Relaxed structures from a DFT study of Rh on Si's site in Si3N4 (P63/m)

They can include metastable forms and reference structures, such as a clean host or a free molecule. Learned potentials proposed many of the starting structures, and made any amorphous part.

A periodic cell (N48RhSi35, charge -4, net moment 1 μB), relaxed in DD-RSH-CAM:
84
Lattice="3.8028 -6.5866 5.8122 -7.6055 0 5.8122 -3.8028 -6.5866 -5.8122" pbc="T T T"
N -2.794 -8.721 -2.174
N -6.188 -6.4 -2.204
N -2.305 -4.561 -2.123
N -1.155 -10.998 -0.902
N -8.956 -6.813 -0.756
Si -6.137 -5.395 -0.781
N -4.698 -4.468 -0.752
Si -3.569 -9.263 -0.702
N -5.176 -8.564 -0.732
N -1.395 -6.785 -0.711
Si -1.539 -5.067 -0.71
N -1.355 -1.944 -0.721
N -7.581 -8.762 0.707
N -2.81 -8.714 0.722
Si -1.35 -7.771 0.746
Si -8.95 -7.703 0.736
N -6.156 -6.369 0.704
N -2.357 -4.592 0.749
Si -3.953 -3.937 0.679
N -3.788 -2.209 0.737
Si -2.211 -1.494 0.722
N 0.008 -8.684 0.808
Si -5.955 -8.11 0.762
Rh -0.3 -10.896 1.233
N -3.998 -11.067 2.08
N -4.764 -4.427 2.149
Si -2.533 -11.963 2.183
Si -3.333 -9.46 2.239
N -5.13 -8.599 2.186
N -8.965 -6.798 2.211
N -1.432 -6.771 2.202
Si -6.18 -5.435 2.166
Si 1.421 -5.42 2.177
Si -1.555 -5.07 2.197
Si -9.175 -5.046 2.187
N -7.532 -4.393 2.227
N 0.03 -4.373 2.194
Si -7.394 -2.686 2.194
Si 0.229 -2.655 2.192
N -1.367 -1.971 2.172
N -1.816 -10.497 2.606
Si -0.21 -10.493 3.424
N -6.262 -11.247 3.637
N -7.583 -8.779 3.628
Si -5.971 -8.136 3.613
Si 1.567 -8.115 3.623
N -6.144 -6.383 3.627
N 1.353 -6.403 3.597
N -2.41 -4.612 3.64
Si -3.986 -3.912 3.601
N -3.784 -2.204 3.602
Si -2.196 -1.516 3.632
Si -5.173 -1.177 3.632
Si -7.84 -10.501 3.673
N -0.009 -8.759 3.695
N -2.883 -8.557 3.711
Si -8.955 -7.744 3.659
Si -1.383 -7.725 3.656
N -6.577 -2.184 3.651
N -3.722 -10.955 4.994
N -4.816 -4.367 5.041
Si -5.328 -11.65 5.067
Si -3.608 -9.227 5.092
N -5.196 -8.566 5.107
N -1.393 -6.782 5.121
Si -6.182 -5.434 5.082
Si 1.373 -5.409 5.053
Si -1.598 -5.068 5.105
N -7.549 -4.383 5.133
N -0.039 -4.383 5.084
Si -7.385 -2.667 5.103
N -5.969 -11.244 6.509
Si -1.375 -7.768 6.539
N 1.357 -6.38 6.531
N -6.103 -6.35 6.531
N -2.518 -4.673 6.508
Si -4.033 -3.88 6.514
N -6.566 -2.144 6.548
N -2.783 -8.774 6.554
Si -6.062 -8.128 6.554
N -5.151 -8.542 8.007
N -1.465 -6.84 7.992
Si -1.721 -5.115 7.977
N -4.812 -4.37 7.954

A periodic cell (N48RhSi35, charge -5), relaxed in DD-RSH-CAM:
84
Lattice="3.8028 -6.5866 5.8122 -7.6055 0 5.8122 -3.8028 -6.5866 -5.8122" pbc="T T T"
N -2.793 -8.711 -2.163
N -6.208 -6.397 -2.17
N -2.452 -4.648 -2.076
N -1.159 -10.939 -0.877
N -8.766 -6.8 -0.904
Si -3.579 -9.266 -0.712
N -5.181 -8.547 -0.713
N -1.411 -6.796 -0.658
Si -6.277 -5.407 -0.734
Si -1.59 -5.085 -0.695
N -4.84 -4.405 -0.676
N -1.364 -1.929 -0.73
N -7.643 -8.693 0.717
N -2.812 -8.736 0.743
Si -6.062 -8.078 0.737
Si -9.138 -7.391 0.734
N -6.192 -6.348 0.735
N -10.092 -5.882 0.727
Si -4.021 -3.927 0.738
N -3.786 -2.205 0.718
Si -2.204 -1.479 0.725
N 0.045 -8.627 0.786
Si -1.349 -7.774 0.765
N -2.42 -4.61 0.771
Si -9.359 -5.053 2.125
Si -2.4 -11.973 2.201
N -3.853 -10.992 2.162
Si -3.594 -9.286 2.184
N -5.175 -8.527 2.185
N -1.451 -6.78 2.213
Si -6.306 -5.412 2.189
Si 1.423 -5.385 2.187
Si -1.574 -5.065 2.202
N -7.659 -4.361 2.185
N -4.843 -4.419 2.187
N 0.007 -4.359 2.196
Si -7.409 -2.672 2.188
Si 0.24 -2.632 2.18
N -1.365 -1.947 2.18
N -1.153 -10.938 2.352
N -8.761 -6.778 2.373
N -6.274 -11.291 3.556
Si -0.222 -10.516 3.622
N -2.801 -8.751 3.639
Si 1.578 -8.076 3.622
Si -1.381 -7.759 3.631
N 1.337 -6.371 3.618
N -2.437 -4.634 3.64
Si -4.016 -3.924 3.618
N -6.557 -2.183 3.631
N -3.761 -2.242 3.551
Si -2.205 -1.508 3.642
Si -5.122 -1.178 3.587
Si -7.808 -10.508 3.687
N -7.546 -8.795 3.688
N 0.005 -8.775 3.683
Si -5.996 -8.073 3.654
Si -8.913 -7.755 3.701
N -6.164 -6.339 3.655
N -3.854 -10.962 5.084
Si -3.613 -9.271 5.088
N -5.102 -8.421 5.082
N -1.436 -6.799 5.082
Si -6.202 -5.398 5.11
Si 1.395 -5.38 5.072
Si -1.617 -5.068 5.099
N -7.602 -4.366 5.115
N -4.819 -4.352 5.074
N -0.05 -4.388 5.097
Si -7.376 -2.641 5.098
Si -5.55 -11.655 5.153
N -2.775 -8.781 6.539
Si -1.377 -7.769 6.512
N 1.383 -6.359 6.538
N -2.471 -4.612 6.52
Si -4.037 -3.798 6.541
N -6.581 -2.128 6.542
Rh -7.081 -10.621 6.56
Si -6.013 -8.116 6.553
N -6.123 -6.31 6.55
N -1.401 -6.827 7.931
N -5.103 -8.422 8.026
Si -1.625 -5.099 7.97
N -4.822 -4.333 7.969

A periodic cell (N48RhSi35, charge +3), relaxed in DD-RSH-CAM:
84
Lattice="3.8028 -6.5866 5.8122 -7.6055 0 5.8122 -3.8028 -6.5866 -5.8122" pbc="T T T"
N -2.79 -8.785 -2.168
N -6.201 -6.388 -2.17
N -2.422 -4.612 -2.166
Si -3.988 -3.918 -2.103
N -1.033 -11.079 -0.813
Si -3.621 -9.272 -0.731
N -5.184 -8.554 -0.718
N -9.011 -6.816 -0.732
N -1.441 -6.78 -0.729
Si -6.208 -5.445 -0.708
Si -1.588 -5.046 -0.705
N -4.82 -4.415 -0.7
N -1.382 -1.968 -0.736
Rh -0.202 -10.445 0.735
N -2.776 -8.807 0.731
N 0.002 -8.655 0.716
Si -6.014 -8.101 0.732
Si -8.998 -7.754 0.73
Si -1.51 -7.653 0.732
N -6.196 -6.384 0.734
N -2.424 -4.609 0.738
Si -4.01 -3.917 0.75
N -3.804 -2.203 0.69
Si -2.21 -1.538 0.724
N -7.606 -8.782 0.764
Si -2.517 -12.079 2.185
N -3.833 -10.985 2.181
Si -3.62 -9.269 2.188
N -5.187 -8.554 2.188
N -9.021 -6.81 2.191
N -1.435 -6.779 2.19
Si -6.205 -5.437 2.179
Si 1.372 -5.405 2.178
Si -9.154 -5.1 2.243
Si -1.596 -5.042 2.193
N -7.597 -4.398 2.176
N -4.821 -4.407 2.187
N -0.004 -4.384 2.187
Si -7.377 -2.679 2.18
Si 0.202 -2.67 2.177
N -1.38 -1.97 2.179
N -1.046 -11.079 2.272
N -6.227 -11.216 3.617
Si -7.788 -10.505 3.561
N -2.782 -8.792 3.626
N -0.004 -8.79 3.563
Si -6 -8.082 3.638
Si 1.611 -8.103 3.624
Si -9.023 -7.747 3.644
Si -1.409 -7.741 3.629
N -6.206 -6.375 3.636
N 1.397 -6.382 3.62
N -2.432 -4.612 3.637
Si -4.013 -3.913 3.632
N -6.588 -2.18 3.628
N -3.8 -2.201 3.63
Si -2.212 -1.54 3.634
Si -5.183 -1.176 3.621
N -7.611 -8.788 3.696
Si -5.354 -11.699 5.023
N -3.795 -10.989 5.079
Si -3.579 -9.268 5.088
N -5.165 -8.555 5.083
N -1.401 -6.803 5.076
Si 1.288 -5.485 5.084
Si -6.225 -5.404 5.07
Si -1.62 -5.081 5.081
N -7.611 -4.382 5.08
N -4.826 -4.397 5.078
N -0.024 -4.398 5.097
Si -7.397 -2.666 5.081
N -6.155 -11.23 6.537
N -2.786 -8.77 6.535
Si -5.887 -8.017 6.535
Si -1.384 -7.753 6.528
N 1.394 -6.393 6.539
N -6.187 -6.346 6.533
N -2.445 -4.631 6.53
Si -4.017 -3.915 6.518
N -6.597 -2.175 6.538
N -5.166 -8.554 7.984
N -1.396 -6.808 7.983
Si -1.616 -5.097 7.963
N -4.824 -4.404 7.972

A periodic cell (N48RhSi35, charge -1), relaxed in DD-RSH-CAM:
84
Lattice="3.8028 -6.5866 5.8122 -7.6055 0 5.8122 -3.8028 -6.5866 -5.8122" pbc="T T T"
N -2.771 -8.774 -2.182
N -2.395 -4.556 -2.178
Si -4.04 -4.016 -2.185
N -6.322 -6.456 -2.117
N -1.047 -11.197 -0.836
N -1.501 -6.742 -0.762
Si -3.549 -9.315 -0.732
N -5.126 -8.562 -0.701
N -9.039 -6.777 -0.72
Si -6.25 -5.458 -0.713
Si -1.585 -5.019 -0.742
N -4.814 -4.478 -0.696
N -1.391 -1.976 -0.742
N 0.122 -8.402 0.617
N -2.605 -8.896 0.727
N -7.594 -8.769 0.725
Si -5.997 -8.108 0.737
Si -8.988 -7.722 0.727
Si -1.359 -7.622 0.703
N -2.406 -4.587 0.732
Si -4.017 -3.942 0.729
N -3.816 -2.231 0.716
Si -2.23 -1.552 0.722
Rh -0.454 -10.194 0.775
N -6.207 -6.391 0.752
Si -9.229 -5.021 2.149
Si -2.475 -12.121 2.211
Si -5.406 -11.664 2.185
N -3.815 -11.012 2.167
Si -3.556 -9.319 2.183
N -5.127 -8.549 2.172
N -9.026 -6.772 2.175
N -1.48 -6.766 2.19
Si -6.233 -5.431 2.191
Si 1.411 -5.402 2.193
Si -1.584 -5.041 2.189
N -7.599 -4.388 2.197
N -4.81 -4.434 2.187
N 0.01 -4.383 2.184
Si -7.381 -2.679 2.183
Si 0.214 -2.668 2.178
N -1.379 -1.977 2.188
N -1.035 -11.328 2.333
N -6.21 -11.175 3.626
N -0.031 -8.852 3.572
N -7.6 -8.778 3.641
N -2.758 -8.809 3.622
Si -5.996 -8.105 3.636
Si 1.562 -8.148 3.596
Si -1.379 -7.767 3.615
Si -8.985 -7.727 3.619
N -6.195 -6.374 3.645
N 1.309 -6.433 3.588
N -2.418 -4.598 3.641
Si -4.006 -3.908 3.626
N -6.573 -2.176 3.637
N -3.802 -2.207 3.63
Si -5.174 -1.145 3.645
Si -7.816 -10.521 3.664
Si -2.209 -1.55 3.659
Si -5.431 -11.615 5.119
N -3.802 -10.985 5.083
Si -3.567 -9.284 5.081
N -5.102 -8.5 5.06
N -1.428 -6.818 5.073
Si 1.35 -5.508 5.073
Si -6.192 -5.387 5.08
Si -1.6 -5.086 5.089
N -7.59 -4.375 5.094
N -4.803 -4.369 5.073
N -0.013 -4.424 5.09
Si -7.397 -2.657 5.082
N -6.198 -11.083 6.54
N -2.769 -8.785 6.538
Si -5.879 -7.979 6.51
Si -1.377 -7.757 6.536
N 1.306 -6.445 6.537
N -6.039 -6.266 6.535
N -2.436 -4.632 6.537
Si -4.007 -3.901 6.543
N -6.59 -2.165 6.538
N -5.133 -8.511 7.98
N -1.427 -6.806 7.989
N -4.804 -4.379 7.999

A periodic cell (N48RhSi35, charge -3, net moment 2 μB), relaxed in DD-RSH-CAM:
84
Lattice="3.8028 -6.5866 5.8122 -7.6055 0 5.8122 -3.8028 -6.5866 -5.8122" pbc="T T T"
N -2.805 -8.719 -2.175
N -2.38 -4.589 -2.175
N -6.296 -6.462 -2.134
Si -3.997 -3.925 -2.139
N -1.212 -10.998 -1.044
N -8.982 -6.813 -0.753
Si -3.568 -9.287 -0.717
N -5.173 -8.579 -0.715
N -1.455 -6.762 -0.728
Si -6.15 -5.421 -0.749
Si -1.573 -5.051 -0.726
N -1.371 -1.952 -0.728
N -4.715 -4.471 -0.621
N -7.593 -8.765 0.702
N -2.804 -8.736 0.734
N 0.028 -8.553 0.749
Si -6.001 -8.094 0.734
Si -8.971 -7.708 0.729
Si -1.365 -7.718 0.739
N -6.175 -6.373 0.736
Si -2.207 -1.5 0.73
N -2.357 -4.576 0.757
Si -3.955 -3.925 0.773
N -3.789 -2.202 0.756
Rh -0.378 -10.66 0.856
N -3.888 -10.99 2.139
Si -2.512 -12.031 2.24
Si -5.443 -11.668 2.173
Si -3.583 -9.287 2.185
N -5.176 -8.555 2.186
N -8.981 -6.802 2.206
N -1.466 -6.761 2.207
Si -6.188 -5.435 2.191
Si -9.152 -5.056 2.158
Si -1.548 -5.055 2.203
N -7.534 -4.39 2.245
N -4.77 -4.443 2.199
N 0.038 -4.372 2.201
Si -7.39 -2.681 2.187
Si 0.223 -2.656 2.189
N -1.373 -1.971 2.185
N -1.347 -10.976 2.648
N -6.218 -11.213 3.626
Si -7.81 -10.493 3.621
N -7.59 -8.765 3.617
N -2.818 -8.707 3.636
Si 1.569 -8.119 3.611
Si -1.383 -7.748 3.627
N -6.165 -6.376 3.649
N 1.33 -6.42 3.592
N -2.409 -4.605 3.645
Si -3.992 -3.923 3.631
N -6.579 -2.168 3.64
N -3.799 -2.227 3.61
Si -5.164 -1.168 3.63
N -0.009 -8.786 3.696
Si -6.005 -8.109 3.652
Si -8.975 -7.74 3.654
Si -2.217 -1.55 3.652
N -3.716 -10.974 5.008
Si 1.358 -5.43 5.046
Si -5.33 -11.652 5.081
Si -3.588 -9.262 5.079
N -5.154 -8.541 5.094
N -1.423 -6.805 5.095
Si -6.198 -5.414 5.095
Si -1.601 -5.081 5.097
N -7.582 -4.374 5.106
N -4.813 -4.379 5.059
N -0.044 -4.402 5.096
Si -7.392 -2.656 5.091
N -5.962 -11.232 6.518
N -2.775 -8.775 6.543
Si -6.027 -8.077 6.545
Si -1.374 -7.761 6.537
N 1.377 -6.379 6.547
N -6.086 -6.316 6.539
N -2.461 -4.642 6.522
Si -4.01 -3.89 6.509
N -6.582 -2.145 6.543
N -4.788 -4.372 7.931
N -5.148 -8.54 7.998
N -1.419 -6.811 7.984
Si -6.168 -5.407 8

A periodic cell (N48RhSi35, charge -2, net moment 1 μB), relaxed in DD-RSH-CAM:
84
Lattice="3.8028 -6.5866 5.8122 -7.6055 0 5.8122 -3.8028 -6.5866 -5.8122" pbc="T T T"
N -2.785 -8.756 -2.183
N -2.368 -4.54 -2.167
Si -4.024 -4.036 -2.161
N -6.367 -6.474 -2.101
N -1.131 -11.074 -0.925
N -1.536 -6.732 -0.768
Si -3.543 -9.318 -0.727
N -5.134 -8.566 -0.703
N -9.038 -6.785 -0.724
Si -6.246 -5.458 -0.71
Si -1.579 -5.021 -0.735
N -4.803 -4.481 -0.667
N -1.391 -1.974 -0.748
N 0.107 -8.386 0.47
N -2.658 -8.853 0.739
N -7.594 -8.768 0.703
Si -5.997 -8.109 0.738
Si -8.987 -7.719 0.728
Si -1.351 -7.642 0.683
N -2.394 -4.579 0.743
Si -4.005 -3.94 0.742
N -3.811 -2.225 0.714
Si -2.225 -1.533 0.715
N -6.203 -6.392 0.758
Rh -0.439 -10.219 0.936
Si -2.475 -12.125 2.223
Si -5.408 -11.659 2.192
N -3.815 -11.008 2.17
Si -3.565 -9.307 2.179
N -5.139 -8.55 2.177
N -9.012 -6.779 2.18
N -1.47 -6.772 2.182
Si -6.223 -5.433 2.198
Si 1.429 -5.401 2.196
Si -1.57 -5.05 2.192
Si -9.206 -5.031 2.158
N -7.578 -4.387 2.214
N -4.798 -4.44 2.191
N 0.019 -4.381 2.19
Si -7.388 -2.678 2.179
Si 0.212 -2.664 2.182
N -1.383 -1.973 2.185
N -1.022 -11.415 2.442
N -6.218 -11.178 3.631
N -0.033 -8.861 3.56
N -7.6 -8.764 3.591
N -2.76 -8.807 3.62
Si -6.006 -8.107 3.644
Si 1.557 -8.148 3.583
Si -1.378 -7.772 3.604
Si -8.986 -7.726 3.623
N 1.309 -6.439 3.586
N -2.415 -4.609 3.64
Si -4.001 -3.918 3.625
N -6.579 -2.17 3.635
N -3.805 -2.22 3.62
Si -5.17 -1.147 3.642
Si -7.831 -10.496 3.651
N -6.186 -6.372 3.652
Si -2.215 -1.556 3.661
Si -5.432 -11.618 5.129
N -3.794 -10.985 5.079
Si -3.568 -9.285 5.078
N -5.096 -8.504 5.057
N -1.431 -6.824 5.068
Si 1.373 -5.468 5.056
Si -6.188 -5.393 5.089
Si -1.597 -5.092 5.091
N -7.582 -4.374 5.104
N -4.799 -4.374 5.066
N -0.026 -4.423 5.092
Si -7.398 -2.655 5.082
N -2.766 -8.787 6.538
Si -5.928 -7.997 6.493
Si -1.377 -7.759 6.532
N 1.322 -6.428 6.526
N -6.037 -6.271 6.54
N -2.434 -4.636 6.535
Si -4.003 -3.899 6.531
N -6.594 -2.158 6.539
N -6.158 -11.134 6.562
N -5.145 -8.523 7.967
N -1.424 -6.806 7.985
N -4.797 -4.369 7.968

A periodic cell (N48RhSi35, charge +3), relaxed in HSE06:
84
Lattice="3.8028 -6.5866 5.8122 -7.6055 0 5.8122 -3.8028 -6.5866 -5.8122" pbc="T T T"
N -2.764 -8.805 -2.176
N -2.433 -4.603 -2.17
N -6.215 -6.398 -2.149
Si -3.999 -3.897 -2.091
N -1.053 -11.084 -0.856
Si -3.592 -9.289 -0.738
N -5.148 -8.548 -0.71
N -9.019 -6.794 -0.726
N -1.455 -6.781 -0.737
Si -6.212 -5.452 -0.698
Si -1.599 -5.054 -0.722
N -4.828 -4.413 -0.686
N -1.376 -1.973 -0.736
Rh -0.381 -10.4 0.729
N -2.69 -8.891 0.733
N -7.6 -8.783 0.736
N 0.002 -8.644 0.722
Si -6.007 -8.124 0.731
Si -8.985 -7.752 0.721
Si -1.473 -7.651 0.731
N -6.195 -6.397 0.74
N -2.416 -4.599 0.727
N -3.793 -2.199 0.718
Si -2.198 -1.542 0.73
Si -4.006 -3.906 0.751
N 0 -4.391 2.15
Si -2.525 -12.093 2.203
Si -5.419 -11.672 2.162
N -3.828 -10.992 2.211
Si -3.594 -9.288 2.199
N -5.154 -8.557 2.178
N -9.039 -6.802 2.182
N -1.462 -6.779 2.193
Si -6.162 -5.471 2.181
Si 1.378 -5.417 2.169
Si -9.259 -5.104 2.2
Si -1.596 -5.042 2.188
N -7.611 -4.397 2.18
N -4.817 -4.41 2.188
Si 0.218 -2.675 2.171
Si -7.375 -2.614 2.182
N -1.36 -1.964 2.185
N -1.057 -11.089 2.312
Si -7.786 -10.486 3.544
N -6.226 -11.201 3.624
N -2.766 -8.809 3.64
N -0.008 -8.785 3.591
Si -5.997 -8.107 3.626
Si 1.593 -8.114 3.628
Si -8.999 -7.753 3.631
Si -1.395 -7.742 3.638
N -6.199 -6.389 3.63
N 1.383 -6.395 3.61
N -2.427 -4.601 3.634
Si -4.008 -3.901 3.634
N -6.573 -2.169 3.626
N -3.79 -2.194 3.637
Si -2.194 -1.544 3.645
Si -5.162 -1.153 3.63
N -7.599 -8.781 3.661
N -7.603 -4.387 4.981
Si -5.415 -11.674 5.07
Si -3.576 -9.258 5.099
N -5.159 -8.554 5.078
N -1.399 -6.797 5.082
Si 1.274 -5.5 5.071
Si -6.205 -5.424 5.062
Si -1.622 -5.075 5.083
N -4.825 -4.401 5.07
N -0.025 -4.404 5.094
Si -7.389 -2.65 5.074
N -3.813 -10.989 5.193
N -6.236 -11.183 6.54
N -2.773 -8.759 6.542
Si -5.912 -8.047 6.527
Si -1.361 -7.741 6.537
N -6.194 -6.36 6.523
N 1.399 -6.393 6.541
N -2.442 -4.622 6.533
Si -4.018 -3.908 6.512
N -6.581 -2.189 6.528
N -5.166 -8.545 7.987
N -1.386 -6.795 7.987
N -4.824 -4.409 7.959

A periodic cell (N48RhSi35, charge -3, net moment 2 μB), relaxed in HSE06:
84
Lattice="3.8028 -6.5866 5.8122 -7.6055 0 5.8122 -3.8028 -6.5866 -5.8122" pbc="T T T"
N -2.801 -8.717 -2.17
N -2.375 -4.582 -2.162
N -6.294 -6.461 -2.146
N -1.21 -10.996 -1.039
Si -6.155 -5.425 -0.755
Si -3.565 -9.29 -0.713
N -5.169 -8.576 -0.72
N -8.986 -6.803 -0.749
N -1.451 -6.763 -0.722
Si -1.569 -5.05 -0.718
N -1.365 -1.956 -0.728
N -4.72 -4.472 -0.634
N -7.592 -8.759 0.701
N -2.801 -8.733 0.734
Si -5.994 -8.098 0.733
Si -8.971 -7.701 0.732
Si -1.361 -7.724 0.741
N -6.179 -6.376 0.731
Si -2.209 -1.513 0.728
N 0.03 -8.575 0.751
N -2.359 -4.574 0.76
Si -3.962 -3.933 0.769
N -3.792 -2.212 0.753
Rh -0.391 -10.656 0.856
N -3.886 -10.994 2.136
Si -2.5 -12.032 2.22
Si -5.445 -11.664 2.173
Si -3.573 -9.294 2.183
N -5.168 -8.556 2.188
N -8.985 -6.788 2.205
N -1.466 -6.764 2.206
Si -6.198 -5.439 2.188
Si -1.548 -5.054 2.205
Si -9.171 -5.042 2.162
N -7.544 -4.389 2.245
N -4.778 -4.447 2.198
N 0.04 -4.375 2.203
Si -7.386 -2.681 2.19
Si 0.231 -2.658 2.192
N -1.367 -1.979 2.182
N -1.34 -10.968 2.624
N -6.222 -11.208 3.626
Si -7.809 -10.486 3.625
N -7.591 -8.76 3.619
N -2.817 -8.705 3.636
Si 1.571 -8.12 3.614
Si -1.379 -7.746 3.63
N -6.166 -6.378 3.649
N 1.325 -6.421 3.596
N -2.411 -4.603 3.646
Si -3.996 -3.924 3.629
N -6.571 -2.167 3.641
N -3.8 -2.227 3.608
Si -2.215 -1.552 3.645
Si -5.16 -1.159 3.632
Si -0.19 -10.51 3.657
N -0.007 -8.784 3.699
Si -6.002 -8.112 3.653
Si -8.974 -7.732 3.652
N -3.721 -10.974 5.009
Si -5.339 -11.642 5.082
Si -3.583 -9.263 5.08
N -5.15 -8.543 5.095
N -1.426 -6.801 5.097
Si -6.195 -5.42 5.098
Si 1.358 -5.432 5.056
Si -1.605 -5.078 5.1
N -7.576 -4.377 5.113
N -4.816 -4.378 5.059
N -0.045 -4.405 5.1
Si -7.384 -2.658 5.091
N -5.992 -11.215 6.518
N -2.769 -8.78 6.544
Si -6.022 -8.086 6.548
Si -1.37 -7.76 6.537
N 1.369 -6.396 6.541
N -6.078 -6.324 6.542
N -2.467 -4.641 6.524
Si -4.014 -3.884 6.509
N -6.579 -2.144 6.544
N -4.789 -4.368 7.934
N -5.143 -8.539 8.001
N -1.423 -6.808 7.983
Si -6.164 -5.409 8.005
